Relaxed structures: V3Si

The amount of Zn in V3Si was varied, by putting it in place of one Si atom in cells of 32 and 16 atoms. In each cell the atoms and the lattice relaxed.

V3Si (Pm-3n), relaxed in PW91 (VASP):
{"group": "Pm-3n", "cell": {"a": 4.705}, "sites": [["Si", "2a", 0, 0, 0], ["V", "6c", 0, 0.5, 0.25]]}

Zn substituting for Si in V3Si (Pm-3n), 12.5% Zn, relaxed in PBEsol (GPAW):
{"group": "Im-3", "cell": {"a": 9.341}, "sites": [["Si", "6b", 0, 0, 0.5], ["Si", "8c", 0.25, 0.25, 0.25], ["V", "24g", 0, 0.249, 0.3727], ["V", "24g", 0, 0.2553, 0.1254], ["Zn", "2a", 0, 0, 0]]}

Zn substituting for Si in V3Si (Pm-3n), 12.5% Zn, relaxed in PW91 (VASP):
{"group": "Im-3", "cell": {"a": 9.428}, "sites": [["Si", "6b", 0, 0, 0.5], ["Si", "8c", 0.25, 0.25, 0.25], ["V", "24g", 0, 0.2487, 0.3724], ["V", "24g", 0, 0.2564, 0.1255], ["Zn", "2a", 0, 0, 0]]}

Zn substituting for Si in V3Si (Pm-3n), 12.5% Zn, relaxed in PBE (CP2K):
{"group": "Im-3", "cell": {"a": 9.42}, "sites": [["Si", "6b", 0, 0, 0.5], ["Si", "8c", 0.25, 0.25, 0.25], ["V", "24g", 0, 0.249, 0.3728], ["V", "24g", 0, 0.2555, 0.1255], ["Zn", "2a", 0, 0, 0]]}

Zn substituting for Si in V3Si (Pm-3n), 25% Zn, relaxed in PBEsol (GPAW):
{"group": "Fm-3", "cell": {"a": 9.358}, "sites": [["Si", "4b", 0, 0, 0.5], ["Si", "8c", 0.25, 0.25, 0.25], ["V", "48h", 0, 0.2451, 0.3728], ["Zn", "4a", 0, 0, 0]]}

Zn substituting for Si in V3Si (Pm-3n), 25% Zn, relaxed in PW91 (VASP):
{"group": "Fm-3", "cell": {"a": 9.448}, "sites": [["Si", "4b", 0, 0, 0.5], ["Si", "8c", 0.25, 0.25, 0.25], ["V", "48h", 0, 0.2443, 0.3726], ["Zn", "4a", 0, 0, 0]]}

Zn substituting for Si in V3Si (Pm-3n), 25% Zn, relaxed in r2SCAN (VASP):
{"group": "Fm-3", "cell": {"a": 9.401}, "sites": [["Si", "4b", 0, 0, 0.5], ["Si", "8c", 0.25, 0.25, 0.25], ["V", "48h", 0, 0.2443, 0.3736], ["Zn", "4a", 0, 0, 0]]}

Zn substituting for Si in V3Si (Pm-3n), 25% Zn, relaxed in PBE (CP2K):
{"group": "Fm-3", "cell": {"a": 9.442}, "sites": [["Si", "4b", 0, 0, 0.5], ["Si", "8c", 0.25, 0.25, 0.25], ["V", "48h", 0, 0.2447, 0.3729], ["Zn", "4a", 0, 0, 0]]}
